Relaxed structures: CaLa2CoO6

In CaLa2CoO6, one La atom in 8 was replaced by Sr or Zr. All runs used one cell of 40 atoms, in which the atoms and the lattice relaxed.

CaLa2CoO6 (R-3), spin-polarized, relaxed in r2SCAN+rVV10:
{"group": "R-3", "cell": {"a": 5.725, "c": 13.303}, "sites": [["Ca", "3a", 0, 0, 0], ["Co", "3b", 0, 0, 0.5], ["La", "6c", 0, 0, 0.2563], ["O", "18f", 0.0379, 0.6008, 0.2468]]}

Sr substituting for La in CaLa2CoO6 (R-3), 1 in 8, spin-polarized, relaxed in r2SCAN:
{"group": "R3", "cell": {"a": 11.485, "c": 13.389}, "sites": [["Ca", "3a", 0, 0, 0.9961], ["Ca", "9b", 0.1676, 0.3357, 0.3345], ["Co", "3a", 0, 0, 0.498], ["Co", "9b", 0.1669, 0.832, 0.8338], ["La", "3a", 0, 0, 0.2509], ["La", "9b", 0.0019, 0.5013, 0.259], ["La", "9b", 0.1667, 0.8326, 0.0762], ["O", "9b", 0.0217, 0.7936, 0.7554], ["O", "9b", 0.0222, 0.3038, 0.7493], ["O", "9b", 0.0356, 0.8889, 0.4188], ["O", "9b", 0.0516, 0.1891, 0.9139], ["O", "9b", 0.0521, 0.6866, 0.9181], ["O", "9b", 0.1331, 0.4485, 0.9124], ["O", "9b", 0.1492, 0.0366, 0.5752], ["O", "9b", 0.1806, 0.1315, 0.0899], ["Sr", "3a", 0, 0, 0.7455]]}

Sr substituting for La in CaLa2CoO6 (R-3), 1 in 8, spin-polarized, relaxed in PBEsol:
{"group": "R3", "cell": {"a": 11.436, "c": 13.228}, "sites": [["Ca", "3a", 0, 0, 0.9965], ["Ca", "9b", 0.1675, 0.336, 0.3346], ["Co", "3a", 0, 0, 0.4978], ["Co", "9b", 0.1672, 0.8319, 0.834], ["La", "3a", 0, 0, 0.2546], ["La", "9b", 0.0014, 0.5008, 0.2595], ["La", "9b", 0.1664, 0.8321, 0.0766], ["O", "9b", 0.0214, 0.7944, 0.7539], ["O", "9b", 0.0223, 0.3033, 0.7514], ["O", "9b", 0.0333, 0.8864, 0.4172], ["O", "9b", 0.0522, 0.1899, 0.9156], ["O", "9b", 0.053, 0.6863, 0.9161], ["O", "9b", 0.1336, 0.449, 0.9139], ["O", "9b", 0.1501, 0.0343, 0.5755], ["O", "9b", 0.1819, 0.1324, 0.0881], ["Sr", "3a", 0, 0, 0.7425]]}

Sr substituting for La in CaLa2CoO6 (R-3), 1 in 8, spin-polarized, relaxed in r2SCAN+rVV10:
{"group": "R3", "cell": {"a": 11.441, "c": 13.339}, "sites": [["Ca", "3a", 0, 0, 0.996], ["Ca", "9b", 0.1676, 0.3358, 0.3345], ["Co", "3a", 0, 0, 0.4981], ["Co", "9b", 0.167, 0.832, 0.8338], ["La", "3a", 0, 0, 0.2505], ["La", "9b", 0.002, 0.5012, 0.2582], ["La", "9b", 0.1665, 0.8324, 0.077], ["O", "9b", 0.0214, 0.7931, 0.7554], ["O", "9b", 0.0216, 0.303, 0.7496], ["O", "9b", 0.0365, 0.8893, 0.4189], ["O", "9b", 0.0521, 0.1888, 0.9138], ["O", "9b", 0.0525, 0.6861, 0.9177], ["O", "9b", 0.1323, 0.4481, 0.9123], ["O", "9b", 0.1496, 0.0375, 0.5752], ["O", "9b", 0.1802, 0.1305, 0.0899], ["Sr", "3a", 0, 0, 0.746]]}

Sr substituting for La in CaLa2CoO6 (R-3), 1 in 8, spin-polarized, relaxed in HSE06:
{"group": "R3", "cell": {"a": 11.485, "c": 13.368}, "sites": [["Ca", "3a", 0, 0, 0.9958], ["Ca", "9b", 0.1677, 0.3359, 0.3346], ["Co", "3a", 0, 0, 0.498], ["Co", "9b", 0.1675, 0.8321, 0.8338], ["La", "3a", 0, 0, 0.2492], ["La", "9b", 0.0011, 0.4994, 0.7406], ["La", "9b", 0.1649, 0.8307, 0.5953], ["O", "9b", 0.0207, 0.7939, 0.7561], ["O", "9b", 0.0249, 0.3049, 0.7483], ["O", "9b", 0.0327, 0.888, 0.4189], ["O", "9b", 0.0503, 0.1898, 0.915], ["O", "9b", 0.0545, 0.6895, 0.9192], ["O", "9b", 0.1337, 0.4505, 0.9116], ["O", "9b", 0.1475, 0.0336, 0.5744], ["O", "9b", 0.1812, 0.1337, 0.0888], ["Sr", "3a", 0, 0, 0.7471]]}

Zr substituting for La in CaLa2CoO6 (R-3), 1 in 8, spin-polarized, relaxed in r2SCAN:
{"group": "R3", "cell": {"a": 11.437, "c": 13.47}, "sites": [["Ca", "3a", 0, 0, 0.9987], ["Ca", "9b", 0.164, 0.8282, 0.3342], ["Co", "3a", 0, 0, 0.4971], ["Co", "9b", 0.0063, 0.4982, 0.501], ["La", "3a", 0, 0, 0.267], ["La", "9b", 0.0022, 0.5009, 0.7492], ["La", "9b", 0.1648, 0.3372, 0.5853], ["O", "9b", 0.0045, 0.2945, 0.7671], ["O", "9b", 0.0209, 0.8381, 0.7525], ["O", "9b", 0.0293, 0.8785, 0.4183], ["O", "9b", 0.0434, 0.6794, 0.9012], ["O", "9b", 0.0604, 0.1985, 0.9276], ["O", "9b", 0.136, 0.4524, 0.913], ["O", "9b", 0.1449, 0.0286, 0.5836], ["O", "9b", 0.1964, 0.7312, 0.745], ["Zr", "3a", 0, 0, 0.7035]]}

Zr substituting for La in CaLa2CoO6 (R-3), 1 in 8, spin-polarized, relaxed in PBEsol:
{"group": "R3", "cell": {"a": 11.402, "c": 13.259}, "sites": [["Ca", "3a", 0, 0, 0.9977], ["Ca", "9b", 0.1635, 0.8281, 0.3344], ["Co", "3a", 0, 0, 0.4961], ["Co", "9b", 0.0055, 0.4982, 0.5013], ["La", "3a", 0, 0, 0.2617], ["La", "9b", 0.0029, 0.5004, 0.7459], ["La", "9b", 0.1641, 0.3369, 0.5892], ["O", "9b", 0.0058, 0.2962, 0.7631], ["O", "9b", 0.0223, 0.838, 0.7527], ["O", "9b", 0.0298, 0.8818, 0.4174], ["O", "9b", 0.0433, 0.6817, 0.9056], ["O", "9b", 0.0563, 0.1967, 0.9276], ["O", "9b", 0.1359, 0.4522, 0.913], ["O", "9b", 0.1438, 0.0301, 0.583], ["O", "9b", 0.1959, 0.7273, 0.7463], ["Zr", "3a", 0, 0, 0.7063]]}

Zr substituting for La in CaLa2CoO6 (R-3), 1 in 8, spin-polarized, relaxed in r2SCAN+rVV10 (doubtful):
{"group": "R3", "cell": {"a": 11.424, "c": 13.513}, "sites": [["Ca", "3a", 0, 0, 0.9971], ["Ca", "9b", 0.1646, 0.8282, 0.3341], ["Co", "3a", 0, 0, 0.4926], ["Co", "9b", 0.0057, 0.4978, 0.501], ["La", "3a", 0, 0, 0.2651], ["La", "9b", 0.0081, 0.5034, 0.7506], ["La", "9b", 0.1676, 0.3404, 0.5834], ["O", "9b", 0.0019, 0.2933, 0.7704], ["O", "9b", 0.021, 0.8376, 0.7528], ["O", "9b", 0.0243, 0.8695, 0.4173], ["O", "9b", 0.0437, 0.6769, 0.8981], ["O", "9b", 0.0639, 0.1987, 0.9274], ["O", "9b", 0.1369, 0.4529, 0.9138], ["O", "9b", 0.1467, 0.023, 0.587], ["O", "9b", 0.1995, 0.1312, 0.0783], ["Zr", "3a", 0, 0, 0.7025]]}

Zr substituting for La in CaLa2CoO6 (R-3), 1 in 8, spin-polarized, relaxed in HSE06:
{"group": "R3", "cell": {"a": 11.408, "c": 13.487}, "sites": [["Ca", "3a", 0, 0, 0.9979], ["Ca", "9b", 0.1642, 0.8284, 0.3343], ["Co", "3a", 0, 0, 0.4973], ["Co", "9b", 0.006, 0.4977, 0.501], ["La", "3a", 0, 0, 0.2696], ["La", "9b", 0.0039, 0.502, 0.7491], ["La", "9b", 0.1652, 0.3372, 0.5852], ["O", "9b", 0.0033, 0.2949, 0.7688], ["O", "9b", 0.0219, 0.8394, 0.7527], ["O", "9b", 0.027, 0.8769, 0.4181], ["O", "9b", 0.0433, 0.6792, 0.8999], ["O", "9b", 0.0607, 0.1999, 0.9279], ["O", "9b", 0.1378, 0.4532, 0.9122], ["O", "9b", 0.1439, 0.0269, 0.5845], ["O", "9b", 0.1956, 0.7325, 0.7436], ["Zr", "3a", 0, 0, 0.7031]]}
